V2RhC (R3m)

The starting structure is a calculated one from the Alexandria database (agm005117890).

r2SCAN: meta-GGA DFT, gave the structure
HSE06: hybrid DFT, relaxed for itself

Computing times, on virtual CPUs of a shared Intel Xeon server
Method | k-points | One run
r2SCAN | 15×15×15 | 2.9 min on 1 CPU
r2SCAN+SOC | 15×15×15 | 3 min on 2 CPUs
HISS | 12×12×12 | 53 s on 8 CPUs
HSE06 | 12×12×12 | 59 s on 8 CPUs
One run is the wall time to compute the 4-atom cell from scratch, at fixed geometry with those k-points, plus any analysis of its bands, orbitals and charges, which differs between methods.

The formation energy's elemental references include diamond-cubic C. The plasma energy is the unscreened one, from the bands' slopes on the Fermi surface, which was sampled on a fine grid of its own, and not on the k-mesh. It is not the plasmon's energy, which is shifted by transitions between bands. Among metals that have been measured, Drude fits to optical data mostly come within 10% of such values for simple and noble metals. They are up to about 40% lower for transition metals and their compounds, and lower still for strongly correlated ones. The mean over directions is a root mean square, and can be far from the value in any one direction: here the values in the basal plane and along c differ by a factor of up to 1.8. The resistivity is only the part that phonons cause in a perfect, ordered crystal, by the Boltzmann equation with harmonic phonons and no thermal expansion. In tests, half of 74 compounds measured 1.1 to 2 times r2SCAN's value, or 1.2 to 2.1 times PBEsol's, in part from their defects. A quarter measured more, carbides often several times as much, and a few about a third less than was computed. The mean over directions is the inverse of the mean conductivity, and is near a polycrystal's value. HSE06 tends to make a metal's bands too wide and its moments too large, so a GGA is often nearer to measurement.

data_V2RhC
_symmetry_space_group_name_H-M 'R3m'
_symmetry_Int_Tables_number 160
_cell_length_a 2.854
_cell_length_b 2.854
_cell_length_c 19.331
_cell_angle_alpha 90
_cell_angle_beta 90
_cell_angle_gamma 120
loop_
_atom_site_label
_atom_site_fract_x
_atom_site_fract_y
_atom_site_fract_z
C1 0 0 0.6085
V1 0 0 0.0004
V2 0 0 0.2167
Rh1 0 0 0.4404

At 0 K, r2SCAN finds no imaginary vibration in a supercell of 500 atoms.

Property | Method and value
Formation energy (eV/atom) | r2SCAN gives −0.561, HSE06 gives −0.609
Volume per atom (Å³) | r2SCAN gives 11.37, HSE06 gives 11.14
Resistivity from phonons at 300 K (mean over directions), in μΩ cm | r2SCAN gives 28.5
Drude plasma energy (mean over directions), in eV | r2SCAN gives 4.05

It has no band gap in r2SCAN, and the states at the Fermi level are mainly V d and Rh d. It has none in HISS or HSE06 either.